Relaxed structures: K2CaMgAs2

In K2CaMgAs2, every K atom was replaced by Na or Rb. Each began in the structure of K2CaMgAs2, and the atoms and the lattice relaxed within its symmetry.

K2CaMgAs2 (P-4m2), relaxed in PBEsol (VASP):
{"group": "P-4m2", "cell": {"a": 4.766, "c": 7.723}, "sites": [["As", "2g", 0, 0.5, 0.8015], ["Ca", "1a", 0, 0, 0], ["K", "2g", 0, 0.5, 0.3647], ["Mg", "1b", 0.5, 0.5, 0]]}

K2CaMgAs2 (P-4m2), relaxed in N12 (VASP):
{"group": "P-4m2", "cell": {"a": 4.735, "c": 7.764}, "sites": [["As", "2g", 0, 0.5, 0.8002], ["Ca", "1a", 0, 0, 0], ["K", "2g", 0, 0.5, 0.3577], ["Mg", "1b", 0.5, 0.5, 0]]}

K2CaMgAs2 (P-4m2), relaxed in rVV10 (Quantum ESPRESSO):
{"group": "P-4m2", "cell": {"a": 4.796, "c": 7.77}, "sites": [["As", "2g", 0, 0.5, 0.8], ["Ca", "1a", 0, 0, 0], ["K", "2g", 0, 0.5, 0.367], ["Mg", "1b", 0.5, 0.5, 0]]}

K2CaMgAs2 (P-4m2), relaxed in LAK (VASP):
{"group": "P-4m2", "cell": {"a": 4.804, "c": 7.789}, "sites": [["As", "2g", 0, 0.5, 0.8003], ["Ca", "1a", 0, 0, 0], ["K", "2g", 0, 0.5, 0.364], ["Mg", "1b", 0.5, 0.5, 0]]}

K2CaMgAs2 (P-4m2), relaxed in vdW-DF-cx (SIESTA):
{"group": "P-4m2", "cell": {"a": 4.781, "c": 7.787}, "sites": [["As", "2g", 0, 0.5, 0.7994], ["Ca", "1a", 0, 0, 0], ["K", "2g", 0, 0.5, 0.3642], ["Mg", "1b", 0.5, 0.5, 0]]}

Na2CaMgAs2 (P-4m2), unstable to distortion according to a learned potential, relaxed in PBEsol (VASP):
{"group": "P-4m2", "cell": {"a": 4.628, "c": 7.201}, "sites": [["As", "2g", 0, 0.5, 0.7805], ["Ca", "1a", 0, 0, 0], ["Mg", "1b", 0.5, 0.5, 0], ["Na", "2g", 0, 0.5, 0.3759]]}

Na2CaMgAs2 (P-4m2), unstable to distortion according to a learned potential, relaxed in N12 (VASP):
{"group": "P-4m2", "cell": {"a": 4.568, "c": 7.202}, "sites": [["As", "2g", 0, 0.5, 0.7753], ["Ca", "1a", 0, 0, 0], ["Mg", "1b", 0.5, 0.5, 0], ["Na", "2g", 0, 0.5, 0.3677]]}

Na2CaMgAs2 (P-4m2), unstable to distortion according to a learned potential, relaxed in LAK (VASP):
{"group": "P-4m2", "cell": {"a": 4.67, "c": 7.239}, "sites": [["As", "2g", 0, 0.5, 0.7786], ["Ca", "1a", 0, 0, 0], ["Mg", "1b", 0.5, 0.5, 0], ["Na", "2g", 0, 0.5, 0.375]]}

Rb2CaMgAs2 (P-4m2), relaxed in N12 (VASP):
{"group": "P-4m2", "cell": {"a": 4.799, "c": 8.064}, "sites": [["As", "2g", 0, 0.5, 0.8108], ["Ca", "1a", 0, 0, 0], ["Mg", "1b", 0.5, 0.5, 0], ["Rb", "2g", 0, 0.5, 0.3542]]}

Rb2CaMgAs2 (P-4m2), relaxed in rVV10 (Quantum ESPRESSO):
{"group": "P-4m2", "cell": {"a": 4.855, "c": 8.049}, "sites": [["As", "2g", 0, 0.5, 0.8097], ["Ca", "1a", 0, 0, 0], ["Mg", "1b", 0.5, 0.5, 0], ["Rb", "2g", 0, 0.5, 0.3659]]}

Rb2CaMgAs2 (P-4m2), relaxed in LAK (VASP):
{"group": "P-4m2", "cell": {"a": 4.866, "c": 8.118}, "sites": [["As", "2g", 0, 0.5, 0.8108], ["Ca", "1a", 0, 0, 0], ["Mg", "1b", 0.5, 0.5, 0], ["Rb", "2g", 0, 0.5, 0.3629]]}

Rb2CaMgAs2 (P-4m2), relaxed in vdW-DF-cx (SIESTA):
{"group": "P-4m2", "cell": {"a": 4.834, "c": 8.048}, "sites": [["As", "2g", 0, 0.5, 0.8082], ["Ca", "1a", 0, 0, 0], ["Mg", "1b", 0.5, 0.5, 0], ["Rb", "2g", 0, 0.5, 0.363]]}

Rb2CaMgAs2 (P-4m2), held on the lattice of K2CaMgAs2, relaxed in r2SCAN (VASP):
{"group": "P-4m2", "cell": {"a": 4.805, "c": 7.763}, "sites": [["As", "2g", 0, 0.5, 0.8092], ["Ca", "1a", 0, 0, 0], ["Mg", "1b", 0.5, 0.5, 0], ["Rb", "2g", 0, 0.5, 0.3662]]}

Rb2CaMgAs2 (P-4m2), held on the lattice of K2CaMgAs2, relaxed in PBEsol (VASP):
{"group": "P-4m2", "cell": {"a": 4.766, "c": 7.723}, "sites": [["As", "2g", 0, 0.5, 0.8065], ["Ca", "1a", 0, 0, 0], ["Mg", "1b", 0.5, 0.5, 0], ["Rb", "2g", 0, 0.5, 0.3649]]}

Rb2CaMgAs2 (P-4m2), held on the lattice of K2CaMgAs2, relaxed in N12 (VASP):
{"group": "P-4m2", "cell": {"a": 4.735, "c": 7.764}, "sites": [["As", "2g", 0, 0.5, 0.8056], ["Ca", "1a", 0, 0, 0], ["Mg", "1b", 0.5, 0.5, 0], ["Rb", "2g", 0, 0.5, 0.359]]}

Rb2CaMgAs2 (P-4m2), held on the lattice of K2CaMgAs2, relaxed in LAK (VASP):
{"group": "P-4m2", "cell": {"a": 4.804, "c": 7.788}, "sites": [["As", "2g", 0, 0.5, 0.8066], ["Ca", "1a", 0, 0, 0], ["Mg", "1b", 0.5, 0.5, 0], ["Rb", "2g", 0, 0.5, 0.3646]]}
